Relaxed structures: CoCu3

Films of CoCu3 with (110) faces were cut to different thicknesses. Each has the bulk's composition, and bare surfaces. The in-plane lattice was held at the bulk's, and all atoms relaxed.

The (110) surface of CoCu3 (Fm-3m), 4.1 Å film, spin-polarized, relaxed in PBE:
8
Lattice="4.0564 0 0 0 5.7366 0 0 0 15.0282" pbc="T T F"
Cu 0 1.539 6.348
Cu 0 4.197 6.348
Cu 2.028 0 6.569
Co 2.028 2.868 6.81
Co 0 0 8.218
Cu 0 2.868 8.459
Cu 2.028 1.329 8.68
Cu 2.028 4.407 8.68

The (110) surface of CoCu3 (Fm-3m), 6.1 Å film, spin-polarized, relaxed in PBE:
12
Lattice="4.0564 0 0 0 5.7366 0 0 0 17.0564" pbc="T T F"
Cu 2.028 0 6.531
Cu 0 1.458 6.505
Cu 0 4.278 6.505
Co 2.028 2.868 6.572
Co 0 0 8.528
Cu 2.028 1.435 8.528
Cu 0 2.868 8.528
Cu 2.028 4.302 8.528
Cu 2.028 0 10.526
Co 2.028 2.868 10.484
Cu 0 1.458 10.552
Cu 0 4.278 10.552

The (110) surface of CoCu3 (Fm-3m), 8.1 Å film, spin-polarized, relaxed in PBE:
16
Lattice="4.0564 0 0 0 5.7366 0 0 0 19.0846" pbc="T T F"
Cu 0 1.477 6.358
Cu 0 4.26 6.358
Cu 2.028 0 6.643
Co 2.028 2.868 6.676
Co 0 0 8.32
Cu 0 2.868 8.384
Cu 2.028 1.44 8.689
Cu 2.028 4.297 8.689
Cu 0 1.429 10.396
Cu 0 4.308 10.396
Cu 2.028 0 10.701
Co 2.028 2.868 10.765
Co 0 0 12.409
Cu 0 2.868 12.442
Cu 2.028 1.392 12.727
Cu 2.028 4.345 12.727
